Crystal record: Au2CuAgGe8P8 (P2)

Au2CuAgGe8P8 was built from AuAgC4N4 (P2/c) by replacing N by P, then replacing C by Ge, then replacing 50% of the Ag by Cu in an ordered pattern.

Method
We optimised the atoms and lattice with plane-wave r2SCAN in VASP, keeping the symmetry. We then ran the hybrid HSE06 (VASP) on the result. For comparison we relaxed it with PBEsol (VASP).

Computing times, on virtual CPUs of a shared Intel Xeon server
Method | k-points | One run
r2SCAN (VASP) | 5×8×2 | not given
r2SCAN (GPAW) | 5×8×2 | 6.5 min on 8 CPUs
PBEsol (VASP) | 5×8×2 | not given
HSE06 (VASP) | 6×8×2 | not given
One run is the wall time to compute the 20-atom cell from scratch, at fixed geometry with those k-points, plus any analysis of its bands, orbitals and charges, which differs between methods. HSE06 (VASP) takes its exact exchange from every second k-point along each axis.

The formation energy's elemental references include orthorhombic P. HSE06 tends to make a metal's bands too wide and its moments too large, so a GGA is often nearer to measurement. The density of states is a broadened average over interpolated bands, and can be 20% or more from the value at the Fermi level itself.

Properties
Formation energy (eV/atom): r2SCAN gives 0.181, PBEsol gives 0.112
Volume per atom (Å³): r2SCAN gives 19.04, PBEsol gives 18.53
Density of states within 0.4 eV of E_F (states/eV per atom): r2SCAN gives 0.31, HSE06 gives 0.24, PBEsol gives 0.32

It has no band gap in r2SCAN. It has none in HSE06 either. GAM in the program VASP has no result, as its relaxation didn't settle in 14 steps.

Stability
At 0 K, the machine-learned potential PET-OMAD-S finds no imaginary vibration in a supercell of 80 atoms. In r2SCAN it is unstable against its elements.

Structure
data_Au2CuAgGe8P8
_symmetry_space_group_name_H-M 'P2'
_symmetry_Int_Tables_number 3
_cell_length_a 6.425
_cell_length_b 3.854
_cell_length_c 15.383
_cell_angle_alpha 90
_cell_angle_beta 91.8
_cell_angle_gamma 90
loop_
_atom_site_label
_atom_site_fract_x
_atom_site_fract_y
_atom_site_fract_z
Ge1 0.0954 0.4704 0.1738
Ge2 0.3684 0.4963 0.2968
Ge3 0.1458 0.0088 0.6442
Ge4 0.6176 0.9759 0.1421
P1 0.2555 0.9738 0.1002
P2 0.2391 0.9922 0.3726
P3 0.3238 0.8298 0.5061
P4 0.7844 0.2457 0.0271
Cu1 0.5 0.5927 0
Ag1 0 0.4212 0.5
Au1 0.743 0.5002 0.2487